Relaxed structures: CaAg2Ga

Films of CaAg2Ga with (10-10) faces were cut to different thicknesses. Each has the bulk's composition, and bare surfaces. Indices refer to the conventional cell of the ordered crystal (R-3m). The in-plane lattice was held at the bulk's, and all atoms relaxed.

CaAg2Ga (R-3m), relaxed in PBEsol:
{"group": "R-3m", "cell": {"a": 4.528, "c": 14.166}, "sites": [["Ag", "6c", 0, 0, 0.2102], ["Ca", "3a", 0, 0, 0], ["Ga", "3b", 0, 0, 0.5]]}

CaAg2Ga (R-3m), relaxed in r2SCAN+D3(BJ):
{"group": "R-3m", "cell": {"a": 4.554, "c": 13.844}, "sites": [["Ag", "6c", 0, 0, 0.2134], ["Ca", "3a", 0, 0, 0], ["Ga", "3b", 0, 0, 0.5]]}

The (10-10) surface of CaAg2Ga (R-3m), 3.9 Å film, relaxed in r2SCAN:
12
Lattice="4.5582 0 0 0 14.5023 0 0 0 15.6143" pbc="T T F"
Ca 2.279 4.623 6.258
Ag 2.279 7.836 6.289
Ag 2.279 1.363 6.755
Ga 2.279 12.483 7.013
Ag 0 14.04 7.288
Ga 0 2.417 7.807
Ca 0 9.668 7.807
Ag 0 5.296 8.326
Ga 2.279 6.853 8.601
Ag 2.279 3.471 8.859
Ag 2.279 11.5 9.325
Ca 2.279 0.211 9.356

The (10-10) surface of CaAg2Ga (R-3m), 3.9 Å film, relaxed in PBEsol:
12
Lattice="4.5282 0 0 0 14.1659 0 0 0 15.6143" pbc="T T F"
Ca 2.264 4.543 6.225
Ag 2.264 7.71 6.352
Ag 2.264 1.292 6.802
Ga 2.264 12.226 6.983
Ag 0 13.705 7.331
Ga 0 2.361 7.807
Ca 0 9.444 7.807
Ag 0 5.182 8.284
Ga 2.264 6.662 8.631
Ag 2.264 3.43 8.813
Ag 2.264 11.178 9.262
Ca 2.264 0.179 9.389

The (10-10) surface of CaAg2Ga (R-3m), 3.9 Å film, relaxed in r2SCAN+D3(BJ):
12
Lattice="4.5535 0 0 0 13.8438 0 0 0 15.6143" pbc="T T F"
Ca 2.277 4.441 6.228
Ag 2.277 7.613 6.176
Ag 2.277 1.221 6.759
Ga 2.277 11.768 7.085
Ag 0 13.292 7.304
Ga 0 2.307 7.807
Ca 0 9.229 7.807
Ag 0 5.166 8.311
Ga 2.277 6.691 8.529
Ag 2.277 3.394 8.856
Ca 2.277 0.174 9.386
Ag 2.277 10.846 9.439

The (10-10) surface of CaAg2Ga (R-3m), 5.2 Å film, relaxed in r2SCAN:
16
Lattice="4.5582 0 0 0 14.5023 0 0 0 16.9215" pbc="T T F"
Ca 0 10.577 6.667
Ag 2.279 8.304 6.81
Ca 2.279 4.631 6.994
Ga 2.279 12.611 7.234
Ag 0 6.76 7.438
Ag 2.279 0.882 7.558
Ga 0 2.406 7.726
Ag 0 13.779 7.969
Ag 2.279 10.392 8.952
Ga 2.279 7.262 9.196
Ag 0 8.786 9.363
Ag 2.279 2.908 9.483
Ga 0 11.559 9.688
Ca 0 5.037 9.928
Ag 0 1.364 10.112
Ca 2.279 13.594 10.255

The (10-10) surface of CaAg2Ga (R-3m), 5.2 Å film, relaxed in PBEsol:
16
Lattice="4.5282 0 0 0 14.1659 0 0 0 16.9215" pbc="T T F"
Ca 0 10.256 6.686
Ag 2.264 8.072 6.8
Ca 2.264 4.538 6.986
Ga 2.264 12.304 7.258
Ag 0 6.602 7.446
Ag 2.264 0.876 7.525
Ga 0 2.331 7.705
Ag 0 13.475 7.973
Ag 2.264 10.135 8.949
Ga 2.264 7.113 9.217
Ag 0 8.568 9.397
Ag 2.264 2.842 9.475
Ga 0 11.306 9.664
Ca 0 4.906 9.936
Ag 0 1.372 10.121
Ca 2.264 13.354 10.235

The (10-10) surface of CaAg2Ga (R-3m), 5.2 Å film, relaxed in r2SCAN+D3(BJ):
16
Lattice="4.5535 0 0 0 13.8438 0 0 0 16.9215" pbc="T T F"
Ca 0 10.011 6.649
Ag 2.277 7.842 6.674
Ca 2.277 4.39 6.933
Ga 2.277 12.016 7.258
Ag 0 6.447 7.394
Ag 2.277 0.896 7.463
Ga 0 2.292 7.766
Ag 0 13.202 7.954
Ag 2.277 9.871 8.967
Ga 2.277 6.937 9.155
Ag 2.277 2.782 9.527
Ag 0 8.333 9.458
Ga 0 11.057 9.664
Ca 0 4.839 9.988
Ag 0 1.388 10.247
Ca 2.277 13.062 10.272

The (10-10) surface of CaAg2Ga (R-3m), 6.5 Å film, relaxed in r2SCAN:
20
Lattice="4.5582 0 0 0 14.5023 0 0 0 18.2286" pbc="T T F"
Ag 2.279 0.038 6.294
Ca 2.279 5.668 6.421
Ga 0 1.485 7.129
Ag 2.279 9.137 7.245
Ga 2.279 11.783 7.319
Ag 0 13.131 7.27
Ag 2.279 2.718 7.41
Ag 0 7.309 7.66
Ca 0 10.389 9.04
Ca 2.279 0 9.114
Ga 2.279 7.251 9.114
Ca 0 4.113 9.189
Ag 0 7.193 10.568
Ag 2.279 11.785 10.819
Ga 2.279 2.719 10.909
Ag 0 1.372 10.958
Ag 2.279 5.366 10.983
Ga 0 13.017 11.1
Ca 2.279 8.834 11.808
Ag 2.279 14.465 11.934

The (10-10) surface of CaAg2Ga (R-3m), 6.5 Å film, relaxed in PBEsol:
20
Lattice="4.5282 0 0 0 14.1659 0 0 0 18.2286" pbc="T T F"
Ag 2.264 0.04 6.328
Ca 2.264 5.547 6.416
Ga 0 1.451 7.183
Ag 2.264 8.889 7.208
Ga 2.264 11.494 7.337
Ag 0 12.822 7.323
Ag 2.264 2.682 7.488
Ag 0 7.134 7.661
Ca 0 10.079 9.034
Ca 2.264 0 9.114
Ga 2.264 7.083 9.114
Ca 0 4.087 9.194
Ag 0 7.032 10.568
Ag 2.264 11.484 10.74
Ag 0 1.344 10.905
Ga 2.264 2.672 10.892
Ag 2.264 5.277 11.021
Ga 0 12.715 11.046
Ca 2.264 8.619 11.812
Ag 2.264 14.126 11.901

The (10-10) surface of CaAg2Ga (R-3m), 6.5 Å film, relaxed in r2SCAN+D3(BJ):
20
Lattice="4.5535 0 0 0 13.8438 0 0 0 18.2286" pbc="T T F"
Ag 2.277 0.095 6.269
Ca 2.277 5.396 6.34
Ga 0 1.514 7.147
Ag 2.277 8.647 7.114
Ag 0 12.562 7.226
Ga 2.277 11.236 7.281
Ag 2.277 2.666 7.538
Ag 0 6.92 7.638
Ca 0 9.829 8.969
Ca 2.277 0 9.114
Ga 2.277 6.922 9.114
Ca 0 4.014 9.26
Ag 0 6.924 10.59
Ag 2.277 11.178 10.691
Ga 2.277 2.608 10.948
Ag 0 1.282 11.002
Ag 2.277 5.197 11.114
Ga 0 12.329 11.081
Ca 2.277 8.447 11.889
Ag 2.277 13.749 11.96

The (10-10) surface of CaAg2Ga (R-3m), 7.8 Å film, relaxed in r2SCAN:
24
Lattice="4.5582 0 0 0 14.5023 0 0 0 19.5358" pbc="T T F"
Ga 2.279 13.621 6.596
Ca 2.279 5.16 6.875
Ag 2.279 9.046 6.989
Ag 2.279 1.797 7.05
Ca 0 11.376 7.286
Ag 0 0.196 7.373
Ag 0 7.472 7.545
Ga 0 3.017 7.662
Ga 2.279 7.485 9.1
Ag 2.279 10.511 9.43
Ag 2.279 3.191 9.468
Ca 2.279 13.977 9.633
Ca 0 5.36 9.903
Ag 0 1.643 10.068
Ag 0 8.825 10.106
Ga 0 11.851 10.436
Ga 2.279 1.817 11.874
Ag 2.279 11.865 11.99
Ag 2.279 4.638 12.163
Ca 2.279 7.96 12.25
Ag 0 3.037 12.486
Ag 0 10.291 12.547
Ca 0 14.176 12.661
Ga 0 5.715 12.94

The (10-10) surface of CaAg2Ga (R-3m), 7.8 Å film, relaxed in PBEsol:
24
Lattice="4.5282 0 0 0 14.1659 0 0 0 19.5358" pbc="T T F"
Ga 2.264 12.993 6.581
Ag 2.264 1.556 6.929
Ca 2.264 5.028 6.941
Ag 2.264 8.627 7.015
Ca 0 10.836 7.215
Ag 0 14.124 7.24
Ga 0 2.715 7.692
Ag 0 7.179 7.671
Ag 2.264 3.014 9.288
Ga 2.264 7.271 9.269
Ag 2.264 10.258 9.385
Ca 2.264 13.779 9.543
Ca 0 5.109 9.993
Ag 0 1.708 10.248
Ag 0 8.63 10.151
Ga 0 11.617 10.267
Ga 2.264 2.007 11.844
Ag 2.264 11.709 11.865
Ag 2.264 4.763 12.295
Ca 2.264 8.052 12.321
Ag 0 10.261 12.521
Ag 0 3.165 12.606
Ca 0 13.86 12.595
Ga 0 5.894 12.955

The (10-10) surface of CaAg2Ga (R-3m), 7.8 Å film, relaxed in r2SCAN+D3(BJ):
24
Lattice="4.5535 0 0 0 13.8438 0 0 0 19.5358" pbc="T T F"
Ga 2.277 12.706 6.499
Ag 2.277 1.584 6.879
Ca 2.277 4.926 6.876
Ag 2.277 8.426 6.946
Ca 0 10.599 7.169
Ag 0 13.839 7.161
Ga 0 2.74 7.653
Ag 0 7.038 7.659
Ag 2.277 2.952 9.314
Ga 2.277 7.103 9.262
Ag 2.277 10.032 9.357
Ca 2.277 13.443 9.504
Ca 0 5.016 10.032
Ag 0 1.663 10.222
Ag 0 8.426 10.179
Ga 0 11.355 10.274
Ga 2.277 1.874 11.882
Ag 2.277 11.421 11.877
Ag 2.277 4.619 12.375
Ca 2.277 7.859 12.367
Ag 0 10.032 12.59
Ag 0 3.031 12.656
Ca 0 13.532 12.659
Ga 0 5.753 13.037
